Relaxed structures: Ge5S2Se2Te

In Ge5S2Se2Te, every Ge atom was replaced by Sn or Pb. Each began in the structure of Ge5S2Se2Te, and the atoms and the lattice relaxed within its symmetry.

Ge5S2Se2Te (C2/m), unstable to distortion according to a learned potential, relaxed in PBEsol (VASP):
{"group": "C2/m", "cell": {"a": 12.397, "b": 5.58, "c": 8.751, "beta": 134.84}, "sites": [["Ge", "2b", 0, 0.5, 0], ["Ge", "4i", 0.1052, 0, 0.4208], ["Ge", "4i", 0.1954, 0.5, 0.8128], ["S", "4i", 0.2063, 0, 0.8125], ["Se", "4i", 0.1071, 0.5, 0.406], ["Te", "2a", 0, 0, 0]]}

Sn5S2Se2Te (C2/m), unstable to distortion according to a learned potential, relaxed in PBEsol (VASP):
{"group": "C2/m", "cell": {"a": 13.247, "b": 5.971, "c": 9.353, "beta": 134.73}, "sites": [["S", "4i", 0.2073, 0, 0.8132], ["Se", "4i", 0.1094, 0.5, 0.4077], ["Sn", "2b", 0, 0.5, 0], ["Sn", "4i", 0.1035, 0, 0.4212], ["Sn", "4i", 0.1936, 0.5, 0.8077], ["Te", "2a", 0, 0, 0]]}

Pb5S2Se2Te (C2/m), relaxed in PBEsol (VASP):
{"group": "C2/m", "cell": {"a": 13.601, "b": 6.12, "c": 9.619, "beta": 134.91}, "sites": [["Pb", "2b", 0, 0.5, 0], ["Pb", "4i", 0.1016, 0, 0.7841], ["Pb", "4i", 0.193, 0.5, 0.5807], ["S", "4i", 0.2035, 0, 0.599], ["Se", "4i", 0.108, 0.5, 0.8073], ["Te", "2a", 0, 0, 0]]}

Sn5S2Se2Te (C2/m), held on the lattice of Ge5S2Se2Te, relaxed in r2SCAN (VASP):
{"group": "C2/m", "cell": {"a": 12.637, "b": 5.651, "c": 8.928, "beta": 134.34}, "sites": [["S", "4i", 0.2126, 0, 0.8199], ["Se", "4i", 0.1138, 0.5, 0.4087], ["Sn", "2b", 0, 0.5, 0], ["Sn", "4i", 0.0971, 0, 0.4178], ["Sn", "4i", 0.1906, 0.5, 0.8007], ["Te", "2a", 0, 0, 0]]}

Sn5S2Se2Te (C2/m), held on the lattice of Ge5S2Se2Te, relaxed in PBEsol (VASP):
{"group": "C2/m", "cell": {"a": 12.402, "b": 5.576, "c": 8.751, "beta": 134.86}, "sites": [["S", "4i", 0.2134, 0, 0.8208], ["Se", "4i", 0.1162, 0.5, 0.4104], ["Sn", "2b", 0, 0.5, 0], ["Sn", "4i", 0.0926, 0, 0.4157], ["Sn", "4i", 0.1875, 0.5, 0.796], ["Te", "2a", 0, 0, 0]]}
